Crystal record: HfRh2Cu (P4/mmm)

HfRh2Cu was modelled from ZrRh2Cu (P4/mmm) by replacing Zr by Hf.

Structure relaxed by r2SCAN in a DFT program. Relaxed separately: the hybrid HSE06.

Computing times, on virtual CPUs of a shared Intel Xeon server
Method | k-points | One run
r2SCAN | 9×9×10 | 58 s on 1 CPU
r2SCAN+SOC | 9×9×10 | 94 s on 2 CPUs
HSE06 | 7×7×8 | 83 s on 2 CPUs
One run is the wall time to compute the 4-atom cell from scratch, at fixed geometry with those k-points, plus any analysis of its bands, orbitals and charges, which differs between methods.

The plasma energy is the unscreened one, from the bands' slopes on the Fermi surface, which was sampled on a fine grid of its own, and not on the k-mesh. It is not the plasmon's energy, which is shifted by transitions between bands. Among metals that have been measured, Drude fits to optical data mostly come within 10% of such values for simple and noble metals. They are up to about 40% lower for transition metals and their compounds, and lower still for strongly correlated ones. The mean over directions is a root mean square. Spin-orbit coupling can matter with Hf: in tests on metals with 5d elements, it lowered the plasma energy by 5% typically and 17% at most. The resistivity is only the part that phonons cause in a perfect, ordered crystal, by the Boltzmann equation with harmonic phonons and no thermal expansion. In tests, half of 74 compounds measured 1.1 to 2 times r2SCAN's value, or 1.2 to 2.1 times PBEsol's, in part from their defects. A quarter measured more, carbides often several times as much, and a few about a third less than was computed. Spin-orbit coupling is left out, and can matter with Hf: in tests with Ta, W, Re, Ir and Pt, leaving it out put the resistivity 4 to 36% low. The mean over directions is the inverse of the mean conductivity, and is near a polycrystal's value. HSE06 tends to make a metal's bands too wide and its moments too large, so a GGA is often nearer to measurement.

The crystal is tetragonal (P4/mmm). Its primitive cell in POSCAR format:
HfRh2Cu
1.0
4.0062 0 0
0 4.0062 0
0 0 3.633
Cu Hf Rh
1 1 2
Direct
0.5 0.5 0
0 0 0
0 0.5 0.5
0.5 0 0.5

At 0 K, r2SCAN finds no imaginary vibration in a supercell of 144 atoms.

Method | Formation energy (eV/atom) | Volume per atom (Å³) | Resistivity from phonons at 300 K (mean over directions), in μΩ cm | Drude plasma energy (mean over directions), in eV
r2SCAN | −0.692 | 14.58 | 21.6 | 4.29
HSE06 | −0.800 | 14.59 | n/a | n/a

It has no band gap in r2SCAN, and the states at the Fermi level are mainly Rh d. It has none in HSE06 either.